Monoclinic YScAlN3 from first principles

YScAlN3 was derived from YSc2N3 (P-3m1; itself made from ScN by substitution) by making a 1 + 1 superlattice of Sc and Al (11-20) planes ({110} on the underlying cubic axes).

The geometry is from PBEsol (VASP, 520 eV cutoff) under symmetry constraints. Single-point runs followed with r2SCAN (Quantum ESPRESSO). Values from the machine-learned potential PET-OMAD-S follow a separate relaxation.

Computing times, on virtual CPUs of a shared server
Method | k-points | One run
PBEsol (VASP) | 7×4×3 | not given
r2SCAN (Quantum ESPRESSO) | 7×4×3 | 3 min on 8 CPUs
PET-OMAD-S | n/a | under 1 s on 1 CPU
One run is the wall time to compute the 12-atom cell from scratch, at fixed geometry with those k-points, plus any analysis of its bands, orbitals and charges, which differs between methods.

A machine-learned potential finds that this structure, once disturbed, distorts and gains at least 6 meV per atom.

Monoclinic, P2/m (No. 10), with a = 5.541 Å, b = 3.175 Å, c = 7.756 Å, β = 90.4°
N 2m (0.662, 0, 0.185), 2n (0.177, 1/2, 0.190), 1c (0, 0, 1/2), 1h (1/2, 1/2, 1/2)
Al 2m (0.337, 0, 0.335)
Sc 2n (0.172, 1/2, 0.652)
Y 1a (0, 0, 0), 1e (1/2, 1/2, 0)

Y has 6 N at 2.32 to 2.37 Å; Sc has 6 N at 2.17 to 2.30 Å; Al has 6 N at 2.14 to 2.27 Å.

At 0 K, PET-OMAD-S finds it unstable, with imaginary vibration at the zone centre (down to 90i cm⁻¹).

Property | PBEsol | PET-OMAD-S | r2SCAN
Band gap (eV) | 0.18 | n/a | 0.69
Formation energy (eV/atom) | −1.584 | −1.585 | n/a
Volume per atom (Å³) | 11.37 | 11.33 | n/a
Bulk modulus (GPa) | n/a | 190 | n/a

The PBEsol gap is so narrow that the bands may be crossed or inverted.